NbVB4 (Pmmm)

NbVB4 was derived from NbB2 (P6/mmm) by making a 1 + 1 superlattice of Nb and V (11-20) planes.

How was it computed?
Structure relaxed by r2SCAN in our DFT code. Relaxed separately: PBEsol (our DFT code).

Computing times, on virtual CPUs of a shared AMD EPYC server
Method | k-points | One run
r2SCAN (our DFT code) | 13×12×8 | 36 s on 1 CPU
PBEsol (our DFT code) | 13×12×8 | 26 s on 1 CPU
mBEEF (VASP) | 13×12×8 | not given
MS2 (GPAW) | 13×12×8 | not given
HSE06 (our DFT code) | 12×11×8 | 48 s on 4 CPUs
RPA@r2SCAN (VASP) | n/a | not given
One run is the wall time to compute the 6-atom cell from scratch, at fixed geometry with those k-points, plus any analysis of its bands, orbitals and charges, which differs between methods. The RPA's time for a cell covers about twenty starts of its program, on the primitive cell and several k-meshes, which count as one run.

The plasma energy is the unscreened one, from the bands' slopes on the Fermi surface, which was sampled on a fine grid of its own, and not on the k-mesh. It is not the plasmon's energy, which is shifted by transitions between bands. Among metals that have been measured, Drude fits to optical data mostly come within 10% of such values for simple and noble metals. They are up to about 40% lower for transition metals and their compounds, and lower still for strongly correlated ones. The mean over directions is a root mean square. The resistivity is only the part that phonons cause in a perfect, ordered crystal, by the Boltzmann equation with harmonic phonons and no thermal expansion. In tests, half of 74 compounds measured 1.1 to 2 times r2SCAN's value, or 1.2 to 2.1 times PBEsol's, in part from their defects. A quarter measured more, carbides often several times as much, and a few about a third less than was computed. The mean over directions is the inverse of the mean conductivity, and is near a polycrystal's value.

Where are the atoms?
data_NbVB4
_symmetry_space_group_name_H-M 'Pmmm'
_symmetry_Int_Tables_number 47
_cell_length_a 3.053
_cell_length_b 3.189
_cell_length_c 5.275
_cell_angle_alpha 90
_cell_angle_beta 90
_cell_angle_gamma 90
loop_
_atom_site_label
_atom_site_fract_x
_atom_site_fract_y
_atom_site_fract_z
B1 0 0.5 0.3265
B2 0.5 0.5 0.1613
V1 0 0 0
Nb1 0.5 0 0.5

What does the calculation predict?
Property | r2SCAN | PBEsol
Formation energy (eV/atom) | −0.734 | −0.764
Volume per atom (Å³) | 8.56 | 8.45
Resistivity from phonons at 300 K (mean over directions), in μΩ cm | 17.1 | 14.3
Drude plasma energy (mean over directions), in eV | 6.41 | 6.40

It has no band gap in r2SCAN, and the states at the Fermi level are mainly V d and Nb d. It has none in HSE06 either.

What has been measured?
A sample of this composition has been made, with a cell that fits P6/mmm (Holleck, 1967).

What is known of its stability?
At 0 K, r2SCAN finds no imaginary vibration in a supercell of 192 atoms. The RPA's numerical error is about 5 meV per atom in a crystal with a clear gap and 15 in one without, or at times three times that, so it doesn't resolve smaller differences. In RPA@r2SCAN (VASP), at the r2SCAN geometry, this crystal's formation energy from the elements is −0.709 eV/atom.